La2FeAlO6 (P4/mmm)

The starting structure is that of LaAlO3 (Pm-3m), with half of the Al replaced by Fe in one ordered arrangement.

Method
PBE: plane-wave DFT, gave the structure
HSE06: hybrid DFT, at the PBE geometry

Computing times, on virtual CPUs of a shared Intel Xeon (Granite Rapids) server
Method | k-points | One run
PBE | 8×8×4 | 2 min on 1 CPU
r2SCAN | 8×8×4 | 1.9 min on 2 CPUs
HSE06 | 4×4×2 | 8.5 min on 1 CPU
One run is the wall time to compute the 10-atom cell from scratch, at fixed geometry with those k-points, plus any analysis of its bands, orbitals and charges, which differs between methods.

A machine-learned potential finds that this structure, once disturbed, distorts and gains at least 38 meV per atom. Bulk La2FeAlO6 was computed with parallel spins. At its relaxed geometry under PBE, the lower of two antiparallel starts ends within 15 meV per magnetic atom, so the true order is left open.

Structure
The crystal is tetragonal (P4/mmm). Its primitive cell in JSON:
{"lattice_angstrom": [[3.8208, 0.0, 0.0], [0.0, 3.8208, 0.0], [0.0, 0.0, 7.7115]], "species": ["O", "O", "O", "O", "O", "O", "Al", "Fe", "La", "La"], "fractional": [[0.5, 0.0, 0.0], [0.0, 0.5, 0.0], [0.0, 0.0, 0.2543], [0.5, 0.0, 0.5], [0.0, 0.5, 0.5], [0.0, 0.0, 0.7457], [0.0, 0.0, 0.5], [0.0, 0.0, 0.0], [0.5, 0.5, 0.2497], [0.5, 0.5, 0.7503]]}

Properties
Method | Formation energy (eV/atom) | Spin moment per atom (μB) | Volume per atom (Å³)
PBE | −2.789 | 0.25 | 11.26
HSE06 | n/a | 0.19 | n/a

It has no band gap in PBE, and the states at the Fermi level are mainly Fe d. With 10×10×5 k-points in place of 8×8×4, PBE gives a spin moment per atom of 0.22 μB. r2SCAN in a DFT program disagrees on the spin moment per atom, giving 0.47 μB.

Stability
At 0 K, PBE finds no imaginary vibration at the zone centre, though the machine-learned potential PET-OMat-S finds it unstable, with imaginary vibration in a supercell of 40 atoms (down to 219i cm⁻¹).